Relaxed structures from a DFT study of Pt on Al's site in Al2O3 (R-3c)

They can include metastable forms and reference structures, such as a clean host or a free molecule. Learned potentials proposed many of the starting structures, and made any amorphous part.

A periodic cell (Al75O114Pt, charge +3, atomic moments summing to 1.8 μB), relaxed in r2SCAN:
190
Lattice="7.1392 9.6176 4.3319 11.8987 -1.3739 -4.3319 -4.7595 10.9915 -4.3319" pbc="T T T"
O 7.925 8.087 -7.609
O 5.449 9.683 -7.621
O 8.065 11.051 -7.617
Pt 7.141 9.616 -6.656
Al 7.149 6.763 -6.266
Al 4.675 11.048 -6.256
Al 9.613 11.041 -6.263
O 8.791 4.238 -5.42
O 6.216 5.468 -5.408
O 10.978 5.5 -5.419
O 4.037 6.752 -5.418
O 8.79 6.766 -5.429
O 6.424 8.284 -5.373
O 1.668 8.353 -5.421
O 11.176 8.353 -5.418
O 3.865 9.612 -5.438
O 8.652 9.655 -5.375
O 1.67 10.874 -5.42
O 6.35 10.901 -5.363
O 11.2 10.882 -5.409
O 4.016 12.496 -5.406
O 8.785 12.46 -5.432
O 6.22 13.738 -5.417
O 10.974 13.727 -5.42
O 8.791 14.988 -5.421
Al 7.144 4.102 -4.564
Al 11.905 4.134 -4.581
Al 0.02 8.23 -4.583
Al 2.37 12.369 -4.562
Al 11.915 12.369 -4.564
Al 9.505 16.473 -4.582
Al 4.706 8.228 -4.541
Al 9.559 8.198 -4.542
Al 7.161 12.417 -4.543
Al 11.863 1.425 -4.126
Al 4.761 5.485 -4.087
Al 9.52 5.48 -4.09
Al -2.311 9.621 -4.13
Al 2.369 9.627 -4.089
Al 11.912 9.619 -4.086
Al 4.756 13.745 -4.085
Al 9.539 13.742 -4.089
Al 11.874 17.789 -4.134
Al 7.137 9.621 -3.919
O 8.064 -0.01 -3.257
O 12.623 2.864 -3.258
O 10.444 4.116 -3.256
O 7.87 5.381 -3.252
O 12.628 5.383 -3.253
O 0.733 6.981 -3.254
O 5.49 6.986 -3.257
O -1.446 8.243 -3.259
O 12.822 8.24 -3.25
O 0.728 9.506 -3.253
O 10.245 9.5 -3.259
O 3.113 11.101 -3.253
O 0.921 12.365 -3.251
O 5.691 12.361 -3.257
O 10.446 12.363 -3.253
O -1.65 13.632 -3.258
O 10.254 15.224 -3.253
O 15.02 15.216 -3.259
O 8.065 16.482 -3.255
O 10.251 17.737 -3.259
O 10.239 1.24 -3.236
O 7.871 2.852 -3.249
O 5.685 4.118 -3.247
O 3.112 5.386 -3.248
O 10.247 6.97 -3.248
O 3.297 8.249 -3.25
O 8.066 8.232 -3.24
O 5.477 9.504 -3.234
O -1.657 11.117 -3.239
O 7.881 11.111 -3.236
O 12.632 11.103 -3.245
O 3.11 13.625 -3.244
O 7.882 13.627 -3.248
O 12.636 13.627 -3.249
O 5.493 15.221 -3.249
O 12.843 16.48 -3.242
Al 4.764 2.747 -2.41
Al 9.519 2.763 -2.403
Al 14.273 2.762 -2.419
Al -2.355 6.863 -2.419
Al 2.378 6.868 -2.408
Al 7.136 6.851 -2.395
Al 11.903 6.865 -2.408
Al 0.019 10.985 -2.404
Al 4.75 11.003 -2.392
Al 9.542 10.992 -2.394
Al 14.279 10.988 -2.41
Al 2.384 15.109 -2.412
Al 7.144 15.113 -2.409
Al 11.892 15.098 -2.405
Al 9.513 19.214 -2.419
Al 4.778 -0.004 -1.936
Al 2.387 4.123 -1.928
Al 7.143 4.116 -1.92
Al 11.899 4.124 -1.929
Al 0.012 8.243 -1.93
Al 4.758 8.24 -1.901
Al 9.529 8.238 -1.903
Al 14.276 8.239 -1.928
Al 2.383 12.365 -1.92
Al 7.145 12.367 -1.902
Al 11.907 12.362 -1.921
Al 16.657 12.371 -1.936
Al -0.001 16.472 -1.936
Al 4.769 16.479 -1.93
Al 9.522 16.476 -1.93
O 4.049 1.48 -1.089
O 1.455 2.745 -1.086
O 6.221 2.748 -1.081
O -0.731 4.014 -1.089
O 4.034 4.005 -1.085
O 8.795 4.012 -1.084
O 1.654 5.606 -1.089
O 6.412 5.604 -1.086
O 11.174 5.604 -1.087
O 15.929 5.591 -1.091
O 3.842 6.865 -1.082
O 8.6 6.866 -1.08
O 13.36 6.862 -1.087
O 1.658 8.13 -1.086
O 6.416 8.131 -1.084
O 11.177 8.129 -1.085
O 15.936 8.12 -1.085
O 4.035 9.728 -1.077
O 8.792 9.724 -1.084
O 13.557 9.723 -1.082
O 1.466 10.987 -1.082
O 6.224 10.985 -1.083
O 10.983 10.986 -1.084
O 15.735 11 -1.088
O 8.797 12.248 -1.078
O 13.553 12.247 -1.082
O 4.037 12.252 -1.084
O 1.659 13.847 -1.083
O 6.415 13.848 -1.085
O 11.173 13.845 -1.083
O 3.844 15.112 -1.084
O 8.604 15.108 -1.084
O 1.65 16.36 -1.091
O 6.421 16.371 -1.089
O 4.043 17.972 -1.088
O 6.235 19.233 -1.089
Al 2.414 1.382 -0.283
Al 16.632 9.634 -0.284
Al 2.384 17.82 -0.285
Al 4.761 5.488 -0.247
Al 9.524 5.492 -0.243
Al 2.383 9.614 -0.242
Al 7.144 9.614 -0.235
Al 11.905 9.613 -0.246
Al 4.764 13.737 -0.247
Al 9.523 13.734 -0.242
Al 4.773 2.755 0.236
Al 2.381 6.871 0.238
Al 7.145 6.867 0.244
Al 11.903 6.866 0.237
Al 4.762 10.989 0.245
Al 9.526 10.99 0.245
Al 14.269 10.993 0.236
Al 2.387 15.095 0.234
Al 7.146 15.113 0.237
O 5.49 4.233 1.082
O 3.303 5.497 1.075
O 8.065 5.494 1.082
O 5.493 6.758 1.085
O 10.253 6.754 1.079
O 3.108 8.352 1.081
O 7.871 8.353 1.088
O 12.63 8.35 1.078
O 5.685 9.615 1.089
O 10.444 9.616 1.084
O 3.113 10.877 1.088
O 7.872 10.877 1.089
O 12.63 10.877 1.083
O 5.493 12.471 1.087
O 10.25 12.475 1.086
O 3.308 13.735 1.08
O 8.066 13.74 1.079
O 5.496 14.997 1.079
Al 4.756 8.241 1.903
Al 9.527 8.236 1.905
Al 7.148 12.368 1.906
Al 7.145 9.614 2.402
O 6.232 8.233 3.262
O 8.795 9.509 3.261
O 6.406 11.091 3.267

A periodic cell (Al75O114Pt, charge -1, atomic moments summing to 1.9 μB), relaxed in r2SCAN:
190
Lattice="7.1392 9.6176 4.3319 11.8987 -1.3739 -4.3319 -4.7595 10.9915 -4.3319" pbc="T T T"
O 7.99 7.881 -7.646
O 5.209 9.749 -7.646
O 8.218 11.223 -7.646
Pt 7.139 9.617 -6.84
Al 7.145 6.865 -6.255
Al 4.752 10.989 -6.255
Al 9.52 10.998 -6.255
O 8.794 4.223 -5.406
O 6.212 5.477 -5.414
O 10.981 5.493 -5.417
O 4.017 6.75 -5.405
O 8.802 6.748 -5.404
O 11.183 8.348 -5.405
O 1.647 8.352 -5.417
O 3.822 9.611 -5.404
O 1.64 10.881 -5.406
O 11.188 10.885 -5.414
O 4.017 12.49 -5.414
O 8.792 12.492 -5.404
O 10.982 13.748 -5.406
O 6.216 13.754 -5.405
O 8.79 15.006 -5.417
O 6.394 8.218 -5.261
O 8.723 9.671 -5.261
O 6.3 10.962 -5.261
Al 7.14 4.123 -4.572
Al 11.901 4.134 -4.573
Al 0.01 8.235 -4.573
Al 2.38 12.364 -4.572
Al 11.897 12.365 -4.572
Al 9.506 16.483 -4.573
Al 4.738 8.231 -4.541
Al 9.54 8.231 -4.541
Al 7.139 12.389 -4.541
Al 11.889 1.41 -4.105
Al 4.761 5.493 -4.089
Al 9.515 5.492 -4.093
Al -2.343 9.607 -4.105
Al 2.379 9.622 -4.093
Al 7.139 9.617 -4.119
Al 11.9 9.62 -4.089
Al 4.756 13.739 -4.089
Al 9.523 13.738 -4.093
Al 11.871 17.834 -4.105
O 12.628 2.895 -3.257
O 12.627 5.397 -3.252
O 0.74 6.975 -3.252
O -1.427 8.224 -3.257
O 8.05 16.48 -3.252
O 10.216 17.732 -3.257
O 7.987 0.047 -3.238
O 10.243 1.267 -3.245
O 7.864 2.87 -3.249
O 5.681 4.119 -3.248
O 10.437 4.124 -3.247
O 3.107 5.386 -3.25
O 7.865 5.389 -3.245
O 5.462 6.955 -3.201
O 10.251 6.972 -3.242
O 3.292 8.245 -3.242
O 8.074 8.245 -3.216
O 12.82 8.242 -3.25
O 0.733 9.507 -3.247
O 5.484 9.494 -3.216
O 10.283 9.496 -3.201
O -1.645 11.104 -3.245
O 3.115 11.103 -3.245
O 7.86 11.112 -3.216
O 12.629 11.104 -3.248
O 0.933 12.364 -3.249
O 5.672 12.401 -3.201
O 10.438 12.36 -3.245
O 3.107 13.629 -3.248
O 7.874 13.635 -3.242
O 12.62 13.619 -3.249
O -1.573 13.668 -3.238
O 15.004 15.137 -3.238
O 5.49 15.225 -3.25
O 10.247 15.22 -3.248
O 12.818 16.481 -3.245
Al 9.516 2.746 -2.402
Al 14.283 2.745 -2.412
Al 4.756 2.754 -2.405
Al -2.385 6.867 -2.412
Al 2.381 6.872 -2.404
Al 7.135 6.877 -2.403
Al 11.896 6.87 -2.404
Al -0.001 10.994 -2.402
Al 4.767 10.991 -2.403
Al 9.514 10.984 -2.403
Al 14.275 10.985 -2.405
Al 2.387 15.113 -2.405
Al 7.14 15.11 -2.404
Al 11.901 15.112 -2.402
Al 9.519 19.24 -2.412
Al 4.759 0.002 -1.927
Al 2.388 4.136 -1.938
Al 7.14 4.127 -1.926
Al 11.899 4.124 -1.929
Al 0.002 8.242 -1.929
Al 4.764 8.245 -1.912
Al 9.515 8.247 -1.912
Al 14.262 8.243 -1.938
Al 2.384 12.362 -1.926
Al 7.138 12.36 -1.912
Al 11.894 12.363 -1.926
Al 16.657 12.364 -1.927
Al 0.002 16.487 -1.927
Al 4.768 16.473 -1.938
Al 9.516 16.486 -1.929
O 4.039 1.492 -1.087
O 1.47 2.778 -1.133
O 6.22 2.751 -1.082
O -0.73 4.02 -1.084
O 4.04 4.022 -1.092
O 8.788 4.015 -1.083
O 1.653 5.615 -1.087
O 6.415 5.607 -1.075
O 11.169 5.606 -1.087
O 15.921 5.601 -1.084
O 3.834 6.873 -1.074
O 8.599 6.869 -1.073
O 13.348 6.867 -1.087
O 1.65 8.133 -1.087
O 6.412 8.131 -1.065
O 11.168 8.127 -1.074
O 15.897 8.128 -1.133
O 4.029 9.727 -1.073
O 8.79 9.731 -1.065
O 13.534 9.731 -1.092
O 1.463 10.99 -1.083
O 6.215 10.99 -1.065
O 10.974 10.995 -1.075
O 15.725 10.995 -1.087
O 4.028 12.25 -1.075
O 8.79 12.256 -1.073
O 13.545 12.255 -1.081
O 1.652 13.846 -1.081
O 11.166 13.847 -1.083
O 6.415 13.852 -1.074
O 3.843 15.098 -1.092
O 8.598 15.113 -1.087
O 1.653 16.365 -1.087
O 6.416 16.37 -1.087
O 4.05 17.946 -1.132
O 6.226 19.231 -1.084
Al 2.398 1.413 -0.253
Al 16.615 9.613 -0.253
Al 2.404 17.826 -0.253
Al 4.762 5.501 -0.239
Al 9.521 5.495 -0.244
Al 2.378 9.615 -0.244
Al 7.139 9.617 -0.224
Al 11.892 9.617 -0.24
Al 4.763 13.734 -0.24
Al 9.518 13.742 -0.244
Al 4.786 2.76 0.243
Al 2.379 6.87 0.239
Al 7.142 6.869 0.246
Al 11.898 6.869 0.239
Al 4.757 10.989 0.246
Al 9.518 10.994 0.246
Al 14.254 11.008 0.243
Al 2.377 15.084 0.243
Al 7.14 15.113 0.239
O 5.504 4.245 1.081
O 3.305 5.5 1.084
O 8.064 5.489 1.076
O 5.489 6.764 1.089
O 10.255 6.754 1.072
O 3.102 8.35 1.072
O 7.865 8.355 1.092
O 12.622 8.355 1.084
O 5.683 9.62 1.092
O 10.435 9.615 1.09
O 3.101 10.881 1.076
O 7.869 10.877 1.092
O 12.609 10.887 1.081
O 5.493 12.473 1.089
O 10.252 12.483 1.076
O 3.304 13.72 1.082
O 8.06 13.747 1.072
O 5.491 14.996 1.084
Al 9.516 8.232 1.924
Al 4.75 8.252 1.924
Al 7.151 12.369 1.924
Al 7.139 9.617 2.437
O 6.213 8.237 3.263
O 8.797 9.506 3.264
O 6.406 11.109 3.263

A periodic cell (Al75O114Pt, charge -3), relaxed in r2SCAN:
190
Lattice="7.1392 9.6176 4.3319 11.8987 -1.3739 -4.3319 -4.7595 10.9915 -4.3319" pbc="T T T"
O 7.996 7.872 -7.606
O 5.03 9.629 -7.562
Pt 6.984 10.014 -7.617
O 8.466 11.302 -7.582
Al 7.142 6.995 -6.251
Al 9.518 10.92 -6.19
Al 4.849 10.969 -6.24
O 8.793 4.224 -5.405
O 6.216 5.51 -5.418
O 10.985 5.489 -5.411
O 8.808 6.743 -5.394
O 4.016 6.759 -5.405
O 1.645 8.35 -5.417
O 11.195 8.343 -5.394
O 3.805 9.626 -5.381
O 1.641 10.884 -5.404
O 11.205 10.874 -5.403
O 4.027 12.493 -5.407
O 8.822 12.49 -5.38
O 6.218 13.757 -5.395
O 10.998 13.752 -5.398
O 8.789 14.996 -5.42
O 6.377 8.273 -5.281
O 8.716 9.639 -5.263
O 6.3 10.983 -5.196
Al 7.135 4.149 -4.586
Al 11.895 4.107 -4.569
Al 0.01 8.244 -4.569
Al 4.763 8.253 -4.553
Al 2.402 12.355 -4.58
Al 11.903 12.365 -4.573
Al 9.488 16.468 -4.573
Al 9.527 8.241 -4.544
Al 7.15 12.378 -4.532
Al 7.143 9.624 -4.273
Al 4.762 5.513 -4.093
Al 9.519 5.501 -4.096
Al -2.367 9.624 -4.065
Al 2.392 9.618 -4.095
Al 11.904 9.614 -4.085
Al 4.767 13.735 -4.086
Al 9.529 13.732 -4.094
Al 11.847 17.778 -4.121
Al 11.855 1.318 -4.042
O 7.951 0.061 -3.253
O 10.123 1.351 -3.283
O 5.675 4.136 -3.254
O -1.416 8.227 -3.251
O 12.826 8.234 -3.251
O 0.964 12.363 -3.252
O 8.034 16.47 -3.255
O 12.811 16.466 -3.259
O 10.176 17.702 -3.267
O 7.837 2.9 -3.25
O 12.616 2.869 -3.249
O 10.433 4.139 -3.236
O 3.107 5.386 -3.25
O 7.866 5.404 -3.245
O 12.631 5.385 -3.249
O 0.744 6.972 -3.247
O 5.462 6.955 -3.192
O 10.259 6.973 -3.238
O 3.293 8.24 -3.239
O 8.081 8.249 -3.222
O 0.754 9.5 -3.24
O 5.485 9.49 -3.214
O 10.302 9.497 -3.184
O -1.581 11.086 -3.247
O 3.126 11.105 -3.243
O 7.871 11.119 -3.214
O 12.636 11.102 -3.25
O 5.673 12.426 -3.167
O 10.446 12.356 -3.24
O 3.117 13.638 -3.247
O 7.881 13.641 -3.238
O 12.621 13.616 -3.248
O -1.456 13.717 -3.245
O 15.003 15.12 -3.246
O 5.49 15.232 -3.249
O 10.247 15.209 -3.241
Al 14.297 2.702 -2.424
Al 4.765 2.76 -2.415
Al 9.483 2.771 -2.394
Al -2.406 6.88 -2.412
Al 2.386 6.871 -2.402
Al 7.139 6.902 -2.412
Al 11.896 6.862 -2.403
Al 0.028 10.99 -2.403
Al 4.788 10.985 -2.413
Al 9.507 10.979 -2.406
Al 14.279 10.987 -2.407
Al 2.402 15.123 -2.401
Al 7.138 15.106 -2.4
Al 11.916 15.118 -2.398
Al 9.549 19.249 -2.417
Al 4.773 -0.007 -1.934
Al 2.383 4.121 -1.929
Al 7.138 4.149 -1.937
Al 11.9 4.11 -1.93
Al 0 8.236 -1.924
Al 14.265 8.242 -1.94
Al 4.774 8.254 -1.924
Al 9.512 8.253 -1.92
Al 2.399 12.363 -1.932
Al 7.144 12.354 -1.914
Al 11.891 12.366 -1.928
Al 16.658 12.362 -1.925
Al 0.008 16.484 -1.93
Al 4.772 16.487 -1.935
Al 9.515 16.488 -1.93
O 4.084 1.501 -1.103
O 1.466 2.753 -1.131
O 6.242 2.761 -1.086
O -0.731 4.033 -1.091
O 4.057 4.033 -1.111
O 8.785 4.026 -1.083
O 1.657 5.605 -1.081
O 6.42 5.617 -1.077
O 11.172 5.603 -1.085
O 15.897 5.582 -1.092
O 3.835 6.876 -1.076
O 8.606 6.873 -1.071
O 13.345 6.863 -1.092
O 1.65 8.126 -1.082
O 6.42 8.134 -1.062
O 11.171 8.125 -1.074
O 15.895 8.116 -1.142
O 4.028 9.728 -1.076
O 8.794 9.732 -1.058
O 13.523 9.731 -1.109
O 1.475 10.988 -1.084
O 6.221 10.991 -1.06
O 10.976 11 -1.074
O 15.697 11.002 -1.099
O 4.027 12.251 -1.079
O 8.796 12.264 -1.07
O 13.536 12.27 -1.086
O 1.657 13.845 -1.085
O 6.424 13.863 -1.076
O 11.169 13.853 -1.083
O 3.851 15.101 -1.101
O 8.601 15.119 -1.083
O 1.661 16.363 -1.086
O 6.418 16.375 -1.085
O 4.056 17.954 -1.126
O 6.244 19.226 -1.087
Al 2.481 1.431 -0.247
Al 4.767 5.509 -0.244
Al 9.524 5.501 -0.241
Al 2.387 9.611 -0.245
Al 7.143 9.62 -0.185
Al 11.896 9.62 -0.243
Al 16.61 9.603 -0.231
Al 4.765 13.738 -0.244
Al 9.521 13.747 -0.239
Al 2.422 17.829 -0.217
Al 4.846 2.778 0.236
Al 2.379 6.86 0.241
Al 7.146 6.883 0.249
Al 11.9 6.873 0.241
Al 4.766 10.995 0.244
Al 9.518 10.992 0.248
Al 14.26 11.025 0.235
Al 2.376 15.088 0.243
Al 7.136 15.119 0.243
O 5.482 12.517 1.037
O 5.538 4.264 1.073
O 3.307 5.493 1.082
O 8.072 5.5 1.077
O 5.482 6.759 1.075
O 10.259 6.761 1.074
O 3.101 8.344 1.068
O 7.87 8.356 1.104
O 12.632 8.355 1.081
O 5.675 9.609 1.068
O 10.454 9.614 1.078
O 3.103 10.879 1.07
O 7.88 10.884 1.088
O 12.614 10.897 1.069
O 10.256 12.484 1.076
O 3.296 13.724 1.075
O 8.063 13.751 1.072
O 5.487 15.014 1.082
Al 9.519 8.245 1.935
Al 4.762 8.255 1.908
Al 7.134 12.377 1.914
Al 7.129 9.647 2.565
O 6.26 11.2 3.048
O 6.188 8.172 3.214
O 8.874 9.521 3.228

A periodic cell (Al75O114Pt, charge -2, atomic moments summing to 0.9 μB), relaxed in r2SCAN:
190
Lattice="7.1392 9.6176 4.3319 11.8987 -1.3739 -4.3319 -4.7595 10.9915 -4.3319" pbc="T T T"
O 7.973 7.92 -7.634
O 5.032 9.655 -7.561
O 8.382 11.305 -7.599
Pt 7.036 9.834 -7.418
Al 7.136 6.968 -6.246
Al 9.507 10.944 -6.202
Al 4.776 10.962 -6.211
O 8.795 4.227 -5.411
O 6.216 5.501 -5.421
O 10.983 5.494 -5.417
O 4.014 6.756 -5.407
O 8.806 6.751 -5.407
O 1.638 8.351 -5.418
O 11.191 8.35 -5.4
O 3.795 9.616 -5.375
O 1.637 10.885 -5.405
O 11.199 10.883 -5.409
O 4.023 12.49 -5.415
O 8.814 12.496 -5.391
O 6.22 13.753 -5.409
O 10.995 13.755 -5.403
O 8.79 15.002 -5.422
O 6.38 8.248 -5.262
O 8.726 9.654 -5.251
O 6.31 10.973 -5.266
Al 7.14 4.144 -4.585
Al 11.903 4.129 -4.574
Al 0.006 8.242 -4.572
Al 2.39 12.361 -4.576
Al 11.903 12.369 -4.575
Al 9.487 16.472 -4.574
Al 4.757 8.241 -4.544
Al 9.531 8.244 -4.544
Al 7.144 12.375 -4.546
Al 7.145 9.615 -4.264
Al 11.91 1.383 -4.105
Al 4.764 5.505 -4.093
Al 9.52 5.5 -4.097
Al -2.352 9.627 -4.09
Al 2.382 9.619 -4.089
Al 11.902 9.62 -4.087
Al 4.763 13.741 -4.091
Al 9.525 13.734 -4.094
Al 11.838 17.79 -4.113
O 10.233 1.254 -3.257
O 7.868 2.881 -3.254
O 12.632 2.888 -3.26
O 5.687 4.128 -3.256
O 10.439 4.122 -3.251
O 3.106 5.389 -3.253
O 12.63 5.394 -3.253
O -1.429 8.233 -3.256
O 12.825 8.241 -3.251
O -1.609 11.104 -3.25
O 12.637 11.107 -3.25
O 0.953 12.369 -3.252
O -1.491 13.708 -3.251
O 5.489 15.231 -3.251
O 15.007 15.155 -3.251
O 8.033 16.472 -3.257
O 12.811 16.475 -3.259
O 10.175 17.709 -3.265
O 7.96 0.068 -3.238
O 7.87 5.398 -3.249
O 0.738 6.977 -3.249
O 5.457 6.951 -3.188
O 10.258 6.972 -3.243
O 3.29 8.243 -3.237
O 8.081 8.247 -3.222
O 0.74 9.508 -3.244
O 5.484 9.497 -3.224
O 10.303 9.496 -3.184
O 3.12 11.108 -3.244
O 7.861 11.118 -3.227
O 5.671 12.414 -3.193
O 10.445 12.36 -3.245
O 3.115 13.637 -3.249
O 7.874 13.64 -3.243
O 12.625 13.621 -3.249
O 10.245 15.214 -3.245
Al 9.518 2.739 -2.405
Al 14.302 2.721 -2.419
Al 4.765 2.762 -2.414
Al -2.398 6.879 -2.412
Al 2.384 6.875 -2.404
Al 7.139 6.895 -2.415
Al 11.895 6.869 -2.405
Al 0.015 11 -2.402
Al 4.782 10.987 -2.415
Al 9.506 10.981 -2.416
Al 14.279 10.989 -2.407
Al 2.399 15.122 -2.403
Al 7.135 15.107 -2.404
Al 11.911 15.117 -2.4
Al 9.527 19.243 -2.414
Al 4.768 0.002 -1.935
Al 2.392 4.136 -1.94
Al 7.151 4.14 -1.935
Al 11.903 4.118 -1.933
Al 0 8.245 -1.926
Al 14.261 8.245 -1.943
Al 4.77 8.254 -1.923
Al 9.512 8.252 -1.921
Al 2.395 12.366 -1.93
Al 7.142 12.358 -1.924
Al 11.892 12.366 -1.93
Al 16.66 12.365 -1.926
Al 0.007 16.49 -1.932
Al 4.769 16.487 -1.937
Al 9.511 16.486 -1.93
O 4.071 1.503 -1.102
O 1.477 2.771 -1.134
O 6.239 2.76 -1.087
O -0.724 4.027 -1.087
O 4.057 4.035 -1.11
O 8.794 4.018 -1.086
O 1.657 5.613 -1.087
O 6.424 5.614 -1.079
O 11.17 5.604 -1.09
O 15.903 5.594 -1.091
O 3.835 6.879 -1.075
O 8.604 6.874 -1.072
O 13.345 6.867 -1.092
O 1.649 8.133 -1.085
O 6.416 8.136 -1.064
O 11.169 8.126 -1.074
O 15.893 8.126 -1.14
O 4.03 9.732 -1.075
O 8.793 9.736 -1.064
O 13.531 9.735 -1.102
O 1.471 10.994 -1.085
O 6.218 10.996 -1.066
O 10.976 11.001 -1.076
O 15.72 10.997 -1.088
O 4.031 12.255 -1.076
O 8.793 12.262 -1.076
O 13.545 12.266 -1.086
O 1.659 13.851 -1.085
O 6.418 13.857 -1.076
O 11.17 13.851 -1.084
O 3.848 15.106 -1.095
O 8.596 15.117 -1.086
O 1.658 16.37 -1.089
O 6.413 16.375 -1.085
O 4.051 17.961 -1.128
O 6.234 19.234 -1.087
Al 2.467 1.435 -0.243
Al 4.769 5.512 -0.247
Al 9.523 5.499 -0.245
Al 2.383 9.616 -0.247
Al 7.141 9.624 -0.219
Al 11.893 9.621 -0.246
Al 16.594 9.598 -0.227
Al 4.765 13.74 -0.242
Al 9.52 13.746 -0.247
Al 2.407 17.833 -0.238
Al 4.831 2.78 0.236
Al 2.383 6.868 0.238
Al 7.146 6.879 0.242
Al 11.897 6.872 0.238
Al 4.761 10.996 0.239
Al 9.521 10.997 0.24
Al 14.254 11.024 0.237
Al 2.38 15.098 0.244
Al 7.138 15.119 0.239
O 5.53 4.264 1.074
O 3.311 5.501 1.08
O 8.07 5.499 1.077
O 5.488 6.769 1.08
O 10.256 6.761 1.073
O 3.103 8.352 1.068
O 7.869 8.362 1.096
O 12.625 8.358 1.08
O 5.683 9.625 1.083
O 10.445 9.62 1.081
O 3.104 10.885 1.072
O 7.874 10.885 1.086
O 12.611 10.897 1.071
O 5.49 12.492 1.072
O 10.255 12.487 1.073
O 3.304 13.729 1.08
O 8.062 13.752 1.07
O 5.49 15.006 1.083
Al 9.521 8.245 1.927
Al 4.756 8.259 1.913
Al 7.146 12.374 1.913
Al 7.141 9.628 2.471
O 6.196 8.213 3.232
O 8.838 9.53 3.241
O 6.362 11.151 3.192
